Computed properties of MgRhNiIn (F-43m)

The starting structure is a calculated one from the Open Quantum Materials Database.

How was it computed?
Structure relaxed by r2SCAN in the program VASP. Also run on that structure: RPA@r2SCAN (VASP). Relaxed separately: the hybrid HSE06 (VASP) and PBEsol (VASP).

Computing times, on virtual CPUs of a shared Intel Xeon server
Method | k-points | One run
r2SCAN (VASP) | 11×11×11 | not given
r2SCAN (GPAW) | 11×11×11 | 3.4 min on 4 CPUs
PBEsol (VASP) | 11×11×11 | not given
r2SCAN-L (VASP) | 11×11×11 | not given
rSCAN (VASP) | 11×11×11 | not given
HSE06 (VASP) | 10×10×10 | not given
RPA@r2SCAN (VASP) | n/a | not given
PBEsol+DMFT (w2dynamics) | 16×16×16 | not given
One run is the wall time to compute the 4-atom cell from scratch, at fixed geometry with those k-points, plus any analysis of its bands, orbitals and charges, which differs between methods. HSE06 (VASP) takes its exact exchange from every second k-point along each axis. The RPA's time for a cell covers about twenty starts of its program, on the primitive cell and several k-meshes, which count as one run. DMFT's k-points and times are for primitive cells, which can have fewer atoms, and one run covers its bands and all the iterations of its loop.

r2SCAN: This metal's shear constants change too much with the k-mesh or smearing to give. The properties listed below are for a state with no moment on Ni. The RPA's numerical error is about 5 meV per atom in a crystal with a clear gap and 15 in one without, or at times three times that, so it doesn't resolve smaller differences. Its formation energies count from magnetic elements whose own energies can be 0.1 to 0.2 eV per atom off. The Fermi velocity is from interpolated bands, which at times puts it 10 to 20% too low. HSE06 tends to make a metal's bands too wide and its moments too large, so a GGA is often nearer to measurement. The density of states is a broadened average over interpolated bands, and can be 20% or more from the value at the Fermi level itself.

What does the calculation predict?
Property | r2SCAN | HSE06 | PBEsol | RPA@r2SCAN
Formation energy (eV/atom) | −0.392 | −0.506 | −0.353 | −0.376
Volume per atom (Å³) | 15.05 | 14.99 | 14.88 | n/a
Bulk modulus (GPa) | 139 | n/a | 139 | n/a
Density of states at E_F (states/eV per atom) | 0.53 | 0.38 | 0.55 | n/a
Highest phonon at Γ (cm⁻¹) | n/a | n/a | 286 | n/a
Mean Fermi velocity (10⁵ m/s) | 4.6 | 6.9 | 4.5 | n/a

It has no band gap in r2SCAN, and the states at the Fermi level are mainly Ni d and Rh d. It has none in HSE06 either. Dynamical mean-field theory (PBEsol+DMFT in w2dynamics; U = 8.5 eV and J = 0.93 eV on Ni d; U = 4.5 eV and J = 0.67 eV on Rh d) describes the paramagnet at 600 K. Such results depend on U and J. The paramagnet is a Fermi liquid. It has a mass enhancement of 1.3 and no large unscreened d moment.

What is known of its stability?
At 0 K, PBEsol finds no imaginary vibration at the zone centre.

Where are the atoms?
The crystal is cubic (F-43m). Its primitive cell in extended XYZ format, in Å:
4
Lattice="0 3.111 3.111 3.111 0 3.111 3.111 3.111 0" pbc="T T T"
Mg 0 0 0
Ni 4.666 4.666 4.666
Rh 1.555 1.555 1.555
In 3.111 3.111 3.111